Trigonal Bi2FeAlSe6 from first principles

Bi2FeAlSe6 was built from Bi2FeAlO6 (R3; itself made from BiFeO3 by substitution) by replacing O by Se.

How was it computed?
Structure relaxed by PBEsol in the program GPAW. Also run on that structure: rSCAN (VASP).

Computing times, on virtual CPUs of a shared server
Method | k-points | One run
PBEsol (GPAW) | 5×5×5 | 4.4 min on 8 CPUs
rSCAN (VASP) | 5×5×5 | not given
HSE06 (VASP) | 3×3×3 | not given
One run is the wall time to compute the 10-atom cell from scratch, at fixed geometry with those k-points, plus any analysis of its bands, orbitals and charges, which differs between methods.

Spin-orbit coupling is left out of the properties listed below, though the crystal holds Bi. The spins were started parallel, and another order may lie lower.

What does the calculation predict?
Property | Method and value
Band gap (eV) | PBEsol gives 0.00, rSCAN gives 0.16
Formation energy (eV/atom) | PBEsol gives −0.312
Spin moment per atom (μB) | PBEsol gives 0.47, rSCAN gives 0.50
Volume per atom (Å³) | PBEsol gives 24.28

It has no band gap in PBEsol.

Where are the atoms?
The crystal is trigonal (R3). Its primitive cell in JSON:
{"lattice_angstrom": [[3.4536, 1.9939, 5.8771], [-3.4536, 1.9939, 5.8771], [0.0, -3.9879, 5.8771]], "species": ["Se", "Se", "Se", "Se", "Se", "Se", "Al", "Fe", "Bi", "Bi"], "fractional": [[0.0556, 0.8593, 0.4449], [0.8593, 0.4449, 0.0556], [0.4449, 0.0556, 0.8593], [0.5552, 0.9421, 0.3584], [0.9421, 0.3584, 0.5552], [0.3584, 0.5552, 0.9421], [0.7112, 0.7112, 0.7112], [0.2168, 0.2168, 0.2168], [0.5036, 0.5036, 0.5036], [0.0068, 0.0068, 0.0068]]}

Al has 6 Se at 2.53 to 2.62 Å; Fe has 6 Se at 2.48 to 2.67 Å; Bi has 6 Se at 2.87 to 2.94 Å.